Relaxed structures: LaTaO4

In LaTaO4, every Ta atom was replaced by V or Nb. Each began in the structure of LaTaO4, and the atoms and the lattice relaxed within its symmetry.

LaVO4 (Pban), relaxed in r2SCAN (VASP):
{"group": "Pban", "origin": 2, "cell": {"a": 5.781, "b": 5.782, "c": 4.797}, "sites": [["La", "2b", 0.25, 0.75, 0], ["O", "8m", 0.087, 0.0872, 0.2699], ["V", "2d", 0.25, 0.25, 0.5]]}

LaVO4 (started in Pban), relaxed in PBEsol (VASP):
{"group": "P4/nbm", "origin": 2, "cell": {"a": 5.733, "c": 4.772}, "sites": [["La", "2a", 0.25, 0.25, 0], ["O", "8m", 0.0859, 0.5859, 0.2686], ["V", "2d", 0.25, 0.75, 0.5]]}

LaVO4 (started in Pban), relaxed in SOGGA (VASP):
{"group": "P2/c", "cell": {"a": 4.761, "b": 5.72, "c": 5.719, "beta": 90.02}, "sites": [["La", "2e", 0, 0.2501, 0.75], ["O", "4g", 0.2684, 0.0856, 0.4144], ["O", "4g", 0.2684, 0.4143, 0.0856], ["V", "2f", 0.5, 0.2499, 0.25]]}

LaVO4 (started in Pban), relaxed in LDA (Quantum ESPRESSO):
{"group": "P4/nbm", "origin": 2, "cell": {"a": 5.681, "c": 4.734}, "sites": [["La", "2a", 0.25, 0.25, 0], ["O", "8m", 0.0853, 0.5853, 0.2688], ["V", "2d", 0.25, 0.75, 0.5]]}

LaNbO4 (P2/c), relaxed in r2SCAN (VASP):
{"group": "P2/c", "cell": {"a": 5.296, "b": 5.705, "c": 5.494, "beta": 95.77}, "sites": [["La", "2e", 0, 0.2393, 0.75], ["Nb", "2f", 0.5, 0.31, 0.25], ["O", "4g", 0.2624, 0.0977, 0.1103], ["O", "4g", 0.275, 0.4393, 0.4839]]}

LaNbO4 (P2/c), relaxed in SOGGA (VASP):
{"group": "P2/c", "cell": {"a": 5.267, "b": 5.643, "c": 5.442, "beta": 96.5}, "sites": [["La", "2e", 0, 0.2392, 0.75], ["Nb", "2f", 0.5, 0.3133, 0.25], ["O", "4g", 0.2594, 0.0962, 0.1134], ["O", "4g", 0.2746, 0.4416, 0.4865]]}

LaNbO4 (P2/c), relaxed in LDA (Quantum ESPRESSO):
{"group": "P2/c", "cell": {"a": 5.253, "b": 5.601, "c": 5.413, "beta": 96.55}, "sites": [["La", "2e", 0, 0.2385, 0.75], ["Nb", "2f", 0.5, 0.3137, 0.25], ["O", "4g", 0.2593, 0.0946, 0.1141], ["O", "4g", 0.2751, 0.4428, 0.487]]}

LaVO4 (P2/c), held on the lattice of LaTaO4, relaxed in r2SCAN (VASP):
{"group": "P2/c", "cell": {"a": 5.321, "b": 5.718, "c": 5.485, "beta": 96.61}, "sites": [["La", "2e", 0, 0.2571, 0.75], ["O", "4g", 0.2758, 0.4179, 0.4268], ["O", "4g", 0.2864, 0.0987, 0.0852], ["V", "2f", 0.5, 0.2797, 0.25]]}

LaVO4 (P2/c), held on the lattice of LaTaO4, relaxed in PBEsol (VASP):
{"group": "P2/c", "cell": {"a": 5.299, "b": 5.668, "c": 5.458, "beta": 97.06}, "sites": [["La", "2e", 0, 0.2592, 0.75], ["O", "4g", 0.2746, 0.4229, 0.4467], ["O", "4g", 0.2846, 0.1078, 0.096], ["V", "2f", 0.5, 0.2961, 0.25]]}

LaVO4 (P2/c), held on the lattice of LaTaO4, relaxed in SOGGA (VASP):
{"group": "P2/c", "cell": {"a": 5.29, "b": 5.653, "c": 5.448, "beta": 97.15}, "sites": [["La", "2e", 0, 0.2593, 0.75], ["O", "4g", 0.2753, 0.4244, 0.4531], ["O", "4g", 0.2831, 0.1105, 0.1003], ["V", "2f", 0.5, 0.3008, 0.25]]}

LaVO4 (P2/c), held on the lattice of LaTaO4, relaxed in LDA (Quantum ESPRESSO):
{"group": "P2/c", "cell": {"a": 5.27, "b": 5.608, "c": 5.417, "beta": 97.07}, "sites": [["La", "2e", 0, 0.2561, 0.75], ["O", "4g", 0.2773, 0.4264, 0.4569], ["O", "4g", 0.2815, 0.1107, 0.105], ["V", "2f", 0.5, 0.3036, 0.25]]}
